Relaxed structures: HfPd5Al

In HfPd5Al, one Pd atom in 20 (12-fold site) was replaced by Cd, Pt or Au. All runs used one cell of 28 atoms, in which the atoms and the lattice relaxed.

HfPd5Al (P4/mmm), relaxed in r2SCAN+rVV10:
{"group": "P4/mmm", "cell": {"a": 3.99, "c": 6.907}, "sites": [["Al", "1d", 0.5, 0.5, 0.5], ["Hf", "1a", 0, 0, 0], ["Pd", "1c", 0.5, 0.5, 0], ["Pd", "4i", 0, 0.5, 0.2841]]}

HfPd5Al (P4/mmm), relaxed in HISS:
{"group": "P4/mmm", "cell": {"a": 4.0, "c": 6.919}, "sites": [["Al", "1d", 0.5, 0.5, 0.5], ["Hf", "1a", 0, 0, 0], ["Pd", "1c", 0.5, 0.5, 0], ["Pd", "4i", 0, 0.5, 0.285]]}

Cd substituting for Pd (12-fold site) in HfPd5Al (P4/mmm), 1 in 20, relaxed in r2SCAN:
{"group": "I4/mmm", "cell": {"a": 8.111, "c": 13.689}, "sites": [["Al", "4d", 0, 0.5, 0.25], ["Al", "4e", 0, 0, 0.2519], ["Cd", "2b", 0, 0, 0.5], ["Hf", "8h", 0.2404, 0.2404, 0], ["Pd", "2a", 0, 0, 0], ["Pd", "4c", 0, 0.5, 0], ["Pd", "16n", 0, 0.2496, 0.1434], ["Pd", "16n", 0, 0.2509, 0.3603]]}

Cd substituting for Pd (12-fold site) in HfPd5Al (P4/mmm), 1 in 20, relaxed in PBEsol:
{"group": "I4/mmm", "cell": {"a": 8.055, "c": 13.644}, "sites": [["Al", "4d", 0, 0.5, 0.25], ["Al", "4e", 0, 0, 0.2516], ["Cd", "2b", 0, 0, 0.5], ["Hf", "8h", 0.2409, 0.2409, 0], ["Pd", "2a", 0, 0, 0], ["Pd", "4c", 0, 0.5, 0], ["Pd", "16n", 0, 0.2496, 0.143], ["Pd", "16n", 0, 0.2509, 0.3603]]}

Cd substituting for Pd (12-fold site) in HfPd5Al (P4/mmm), 1 in 20, relaxed in HSE06:
{"group": "I4/mmm", "cell": {"a": 8.109, "c": 13.699}, "sites": [["Al", "4d", 0, 0.5, 0.25], ["Al", "4e", 0, 0, 0.2483], ["Cd", "2a", 0, 0, 0], ["Hf", "8h", 0.2398, 0.2398, 0.5], ["Pd", "2b", 0, 0, 0.5], ["Pd", "4c", 0, 0.5, 0], ["Pd", "16n", 0, 0.2496, 0.3562], ["Pd", "16n", 0, 0.2507, 0.1399]]}

Cd substituting for Pd (12-fold site) in HfPd5Al (P4/mmm), 1 in 20, relaxed in HISS:
{"group": "I4/mmm", "cell": {"a": 8.102, "c": 13.66}, "sites": [["Al", "4d", 0, 0.5, 0.25], ["Al", "4e", 0, 0, 0.2518], ["Cd", "2b", 0, 0, 0.5], ["Hf", "8h", 0.2396, 0.2396, 0], ["Pd", "2a", 0, 0, 0], ["Pd", "4c", 0, 0.5, 0], ["Pd", "16n", 0, 0.2496, 0.144], ["Pd", "16n", 0, 0.2506, 0.3602]]}

Pt substituting for Pd (12-fold site) in HfPd5Al (P4/mmm), 1 in 20, relaxed in r2SCAN:
{"group": "I4/mmm", "cell": {"a": 8.01, "c": 13.886}, "sites": [["Al", "4d", 0, 0.5, 0.25], ["Al", "4e", 0, 0, 0.2489], ["Hf", "8h", 0.2489, 0.2489, 0.5], ["Pd", "2a", 0, 0, 0], ["Pd", "4c", 0, 0.5, 0], ["Pd", "16n", 0, 0.25, 0.3573], ["Pd", "16n", 0, 0.2503, 0.1418], ["Pt", "2b", 0, 0, 0.5]]}

Pt substituting for Pd (12-fold site) in HfPd5Al (P4/mmm), 1 in 20, relaxed in PBEsol:
{"group": "I4/mmm", "cell": {"a": 7.965, "c": 13.816}, "sites": [["Al", "4d", 0, 0.5, 0.25], ["Al", "4e", 0, 0, 0.2491], ["Hf", "8h", 0.2492, 0.2492, 0.5], ["Pd", "2a", 0, 0, 0], ["Pd", "4c", 0, 0.5, 0], ["Pd", "16n", 0, 0.25, 0.3577], ["Pd", "16n", 0, 0.2502, 0.1415], ["Pt", "2b", 0, 0, 0.5]]}

Pt substituting for Pd (12-fold site) in HfPd5Al (P4/mmm), 1 in 20, relaxed in HSE06:
{"group": "I4/mmm", "cell": {"a": 8.006, "c": 13.889}, "sites": [["Al", "4d", 0, 0.5, 0.25], ["Al", "4e", 0, 0, 0.2509], ["Hf", "8h", 0.249, 0.249, 0], ["Pd", "2b", 0, 0, 0.5], ["Pd", "4c", 0, 0.5, 0], ["Pd", "16n", 0, 0.2499, 0.1429], ["Pd", "16n", 0, 0.2502, 0.3578], ["Pt", "2a", 0, 0, 0]]}

Pt substituting for Pd (12-fold site) in HfPd5Al (P4/mmm), 1 in 20, relaxed in HISS:
{"group": "I4/mmm", "cell": {"a": 7.994, "c": 13.862}, "sites": [["Al", "4d", 0, 0.5, 0.25], ["Al", "4e", 0, 0, 0.2491], ["Hf", "8h", 0.2489, 0.2489, 0.5], ["Pd", "2a", 0, 0, 0], ["Pd", "4c", 0, 0.5, 0], ["Pd", "16n", 0, 0.2499, 0.357], ["Pd", "16n", 0, 0.2502, 0.1423], ["Pt", "2b", 0, 0, 0.5]]}

Au substituting for Pd (12-fold site) in HfPd5Al (P4/mmm), 1 in 20, relaxed in r2SCAN:
{"group": "I4/mmm", "cell": {"a": 8.048, "c": 13.822}, "sites": [["Al", "4d", 0, 0.5, 0.25], ["Al", "4e", 0, 0, 0.2496], ["Au", "2b", 0, 0, 0.5], ["Hf", "8h", 0.2459, 0.2459, 0], ["Pd", "2a", 0, 0, 0], ["Pd", "4c", 0, 0.5, 0], ["Pd", "16n", 0, 0.2501, 0.1422], ["Pd", "16n", 0, 0.2505, 0.3583]]}

Au substituting for Pd (12-fold site) in HfPd5Al (P4/mmm), 1 in 20, relaxed in PBEsol:
{"group": "I4/mmm", "cell": {"a": 7.999, "c": 13.761}, "sites": [["Al", "4d", 0, 0.5, 0.25], ["Al", "4e", 0, 0, 0.2503], ["Au", "2a", 0, 0, 0], ["Hf", "8h", 0.246, 0.246, 0.5], ["Pd", "2b", 0, 0, 0.5], ["Pd", "4c", 0, 0.5, 0], ["Pd", "16n", 0, 0.2501, 0.358], ["Pd", "16n", 0, 0.2505, 0.1414]]}

Au substituting for Pd (12-fold site) in HfPd5Al (P4/mmm), 1 in 20, relaxed in r2SCAN+rVV10:
{"group": "I4/mmm", "cell": {"a": 8.016, "c": 13.773}, "sites": [["Al", "4d", 0, 0.5, 0.25], ["Al", "4e", 0, 0, 0.2504], ["Au", "2a", 0, 0, 0], ["Hf", "8h", 0.246, 0.246, 0.5], ["Pd", "2b", 0, 0, 0.5], ["Pd", "4c", 0, 0.5, 0], ["Pd", "16n", 0, 0.2501, 0.3577], ["Pd", "16n", 0, 0.2505, 0.1417]]}

Au substituting for Pd (12-fold site) in HfPd5Al (P4/mmm), 1 in 20, relaxed in HSE06:
{"group": "I4/mmm", "cell": {"a": 8.043, "c": 13.832}, "sites": [["Al", "4d", 0, 0.5, 0.25], ["Al", "4e", 0, 0, 0.2496], ["Au", "2b", 0, 0, 0.5], ["Hf", "8h", 0.2455, 0.2455, 0], ["Pd", "2a", 0, 0, 0], ["Pd", "4c", 0, 0.5, 0], ["Pd", "16n", 0, 0.2502, 0.1426], ["Pd", "16n", 0, 0.2504, 0.3582]]}

Au substituting for Pd (12-fold site) in HfPd5Al (P4/mmm), 1 in 20, relaxed in HISS:
{"group": "I4/mmm", "cell": {"a": 8.034, "c": 13.798}, "sites": [["Al", "4d", 0, 0.5, 0.25], ["Al", "4e", 0, 0, 0.2503], ["Au", "2a", 0, 0, 0], ["Hf", "8h", 0.2455, 0.2455, 0.5], ["Pd", "2b", 0, 0, 0.5], ["Pd", "4c", 0, 0.5, 0], ["Pd", "16n", 0, 0.2501, 0.3572], ["Pd", "16n", 0, 0.2503, 0.1419]]}
